La2Al3LuO9 (P3m1)

La2Al3LuO9 was built from La2Y3LuO9 (P3m1; itself made from La2O3 by substitution) by replacing Y by Al.

VASP relaxed the cell in HSE06, with PBE PAW potentials (O, Al, La, Lu), a 520 eV cutoff, Gaussian smearing of 0.02 eV, 25% exact exchange screened at 0.2 1/Å, and energies, forces and stresses corrected to twice the k-points along each axis by r2SCAN's change. A copy was also relaxed with r2SCAN (VASP) and the machine-learned potential SevenNet-0.

Computing times, on virtual CPUs of a shared Intel Xeon server
Method | k-points | One run
HSE06 (VASP) | 5×5×1 | 9.7 min on 16 CPUs
r2SCAN (VASP) | 8×8×2 | 2.7 min on 4 CPUs
HSEsol (VASP) | 4×4×1 | 4.1 min on 8 CPUs
HSE06+BSE (VASP) | 7×7×1 | 14 min on 16 CPUs
SevenNet-0 | n/a | under 1 s on 1 CPU
One run is the wall time to compute the 15-atom cell from scratch, at fixed geometry with those k-points, plus any analysis of its bands, orbitals and charges, which differs between methods. Semilocal runs correct the energies, forces and stresses of HSE06 (VASP) for a coarse k-mesh, and a single run's time leaves them out. The time of a method with +BSE in its name includes its semilocal bands and screening, but not the run whose gap it borrows.

A machine-learned potential finds that this structure, once disturbed, distorts and gains at least 418 meV per atom. The HSE06 k-mesh is coarse, which can put its gap about 0.05 eV off.

The crystal is trigonal (P3m1). Its primitive cell in fractional coordinates:
a, b, c = 3.485, 3.485, 17.116 Å; α, β, γ = 90°, 90°, 120°
O 0.6667 0.3333 0.1052
O 0.3333 0.6667 0.2141
O 0 0 0.9579
O 0.6667 0.3333 0.4903
O 0.3333 0.6667 0.5836
O 0 0 0.3663
O 0.6667 0.3333 0.7695
O 0.3333 0.6667 0.8584
O 0 0 0.6786
Al 0.6667 0.3333 0.6007
Al 0.6667 0.3333 0.8757
Al 0.3333 0.6667 0.744
La 0.6667 0.3333 0.2612
La 0.3333 0.6667 0.0475
Lu 0.3333 0.6667 0.447

Band gap (eV): HSE06 gives 3.92, r2SCAN gives 3.16
Formation energy (eV/atom): HSE06 gives −2.820, r2SCAN gives −2.992, SevenNet-0 gives −2.819
Volume per atom (Å³): HSE06 gives 12.00, r2SCAN gives 12.03, SevenNet-0 gives 11.95
Harmonic-mean electron mass (m_e): r2SCAN gives 0.491

In HSE06 the gap is indirect; the conduction edge is mainly Al s and O s. Excitons were added by the Bethe-Salpeter equation (HSE06+BSE, in VASP), on r2SCAN bands moved rigidly to the gap of HSE06. The equation's k-mesh and limited bands can put its refractive index 5% off, or 10% near the absorption edge. HSE06's gap is often 1 to 3 eV too narrow in a wide-gap crystal, and about 1 eV in a thin film, which puts the excitons too low by as much, and an index up to 15% too high. In HSE06+BSE, the mean refractive index at 589 nm is 2.15.

At 0 K, SevenNet-0 finds it unstable, with imaginary vibration at the zone centre (down to 258i cm⁻¹).